Relaxed structures: TiSe2

Superlattices of TiSe2 and TiS2 were built with (0001) interfaces. Each has n planes of Se and then n of S, and n was varied. Each stands free: its atoms and lattice relaxed, so the two kinds of layer share one in-plane lattice. The two pure crystals are given unstrained, in the same structure.

TiSe2 (P-3m1), relaxed in rev-vdW-DF2 (CP2K):
{"group": "P-3m1", "cell": {"a": 3.538, "c": 6.055}, "sites": [["Se", "2d", "1/3", "2/3", 0.7443], ["Ti", "1a", 0, 0, 0]]}

TiSeS (P3m1), 1 + 1 superlattice, relaxed in r2SCAN+D3(BJ) (VASP):
{"group": "P3m1", "cell": {"a": 3.466, "c": 5.886}, "sites": [["S", "1b", "1/3", "2/3", 0.7585], ["Se", "1c", "2/3", "1/3", 0.2558], ["Ti", "1a", 0, 0, 0.9857]]}

TiSeS (P3m1), 1 + 1 superlattice, relaxed in PBE+D3(BJ) (GPAW):
{"group": "P3m1", "cell": {"a": 3.418, "c": 5.72}, "sites": [["S", "1b", "1/3", "2/3", 0.7464], ["Se", "1c", "2/3", "1/3", 0.2685], ["Ti", "1a", 0, 0, 0.985]]}

TiSeS (P3m1), 1 + 1 superlattice, relaxed in rev-vdW-DF2 (CP2K):
{"group": "P3m1", "cell": {"a": 3.456, "c": 5.91}, "sites": [["S", "1b", "1/3", "2/3", 0.7563], ["Se", "1c", "2/3", "1/3", 0.2595], ["Ti", "1a", 0, 0, 0.9841]]}

TiSeS (P-3m1), 2 + 2 superlattice, relaxed in r2SCAN+D3(BJ) (VASP):
{"group": "P-3m1", "cell": {"a": 3.464, "c": 11.746}, "sites": [["S", "2d", "1/3", "2/3", 0.3822], ["Se", "2d", "1/3", "2/3", 0.8679], ["Ti", "1a", 0, 0, 0], ["Ti", "1b", 0, 0, 0.5]]}

TiSeS (P-3m1), 2 + 2 superlattice, relaxed in PBE+D3(BJ) (GPAW):
{"group": "P-3m1", "cell": {"a": 3.413, "c": 11.373}, "sites": [["S", "2d", "1/3", "2/3", 0.3759], ["Se", "2d", "1/3", "2/3", 0.8606], ["Ti", "1a", 0, 0, 0], ["Ti", "1b", 0, 0, 0.5]]}

TiSeS (P-3m1), 2 + 2 superlattice, relaxed in rev-vdW-DF2 (CP2K):
{"group": "P-3m1", "cell": {"a": 3.452, "c": 11.747}, "sites": [["S", "2d", "1/3", "2/3", 0.3808], ["Se", "2d", "1/3", "2/3", 0.865], ["Ti", "1a", 0, 0, 0], ["Ti", "1b", 0, 0, 0.5]]}

TiSeS (P3m1), 3 + 3 superlattice, relaxed in r2SCAN+D3(BJ) (VASP):
{"group": "P3m1", "cell": {"a": 3.466, "c": 17.644}, "sites": [["S", "1b", "1/3", "2/3", 0.2586], ["S", "1b", "1/3", "2/3", 0.5784], ["S", "1c", "2/3", "1/3", 0.4152], ["Se", "1b", "1/3", "2/3", 0.9164], ["Se", "1c", "2/3", "1/3", 0.092], ["Se", "1c", "2/3", "1/3", 0.7443], ["Ti", "1a", 0, 0, 0.0043], ["Ti", "1a", 0, 0, 0.3369], ["Ti", "1a", 0, 0, 0.654]]}

TiSeS (P3m1), 3 + 3 superlattice, relaxed in PBE+D3(BJ) (GPAW):
{"group": "P3m1", "cell": {"a": 3.416, "c": 17.076}, "sites": [["S", "1b", "1/3", "2/3", 0.254], ["S", "1b", "1/3", "2/3", 0.5746], ["S", "1c", "2/3", "1/3", 0.4191], ["Se", "1b", "1/3", "2/3", 0.9111], ["Se", "1c", "2/3", "1/3", 0.0967], ["Se", "1c", "2/3", "1/3", 0.7493], ["Ti", "1a", 0, 0, 0.004], ["Ti", "1a", 0, 0, 0.3368], ["Ti", "1a", 0, 0, 0.6544]]}

TiSeS (P3m1), 3 + 3 superlattice, relaxed in rev-vdW-DF2 (CP2K):
{"group": "P3m1", "cell": {"a": 3.454, "c": 17.683}, "sites": [["S", "1b", "1/3", "2/3", 0.2586], ["S", "1b", "1/3", "2/3", 0.5755], ["S", "1c", "2/3", "1/3", 0.4168], ["Se", "1b", "1/3", "2/3", 0.9156], ["Se", "1c", "2/3", "1/3", 0.095], ["Se", "1c", "2/3", "1/3", 0.7437], ["Ti", "1a", 0, 0, 0.0054], ["Ti", "1a", 0, 0, 0.3378], ["Ti", "1a", 0, 0, 0.6515]]}

TiSeS (P-3m1), 4 + 4 superlattice, relaxed in r2SCAN+D3(BJ) (VASP):
{"group": "P-3m1", "cell": {"a": 3.467, "c": 23.485}, "sites": [["S", "2d", "1/3", "2/3", 0.0613], ["S", "2d", "1/3", "2/3", 0.8211], ["Se", "2d", "1/3", "2/3", 0.3039], ["Se", "2d", "1/3", "2/3", 0.5641], ["Ti", "2c", 0, 0, 0.1199], ["Ti", "2c", 0, 0, 0.3698]]}

TiSeS (P-3m1), 4 + 4 superlattice, relaxed in PBE+D3(BJ) (GPAW):
{"group": "P-3m1", "cell": {"a": 3.417, "c": 22.667}, "sites": [["S", "2d", "1/3", "2/3", 0.0582], ["S", "2d", "1/3", "2/3", 0.8176], ["Se", "2d", "1/3", "2/3", 0.3003], ["Se", "2d", "1/3", "2/3", 0.5601], ["Ti", "2c", 0, 0, 0.1201], ["Ti", "2c", 0, 0, 0.3699]]}

TiSeS (P-3m1), 4 + 4 superlattice, relaxed in rev-vdW-DF2 (CP2K):
{"group": "P-3m1", "cell": {"a": 3.456, "c": 23.435}, "sites": [["S", "2d", "1/3", "2/3", 0.0593], ["S", "2d", "1/3", "2/3", 0.8215], ["Se", "2d", "1/3", "2/3", 0.3009], ["Se", "2d", "1/3", "2/3", 0.5639], ["Ti", "2c", 0, 0, 0.1187], ["Ti", "2c", 0, 0, 0.3684]]}
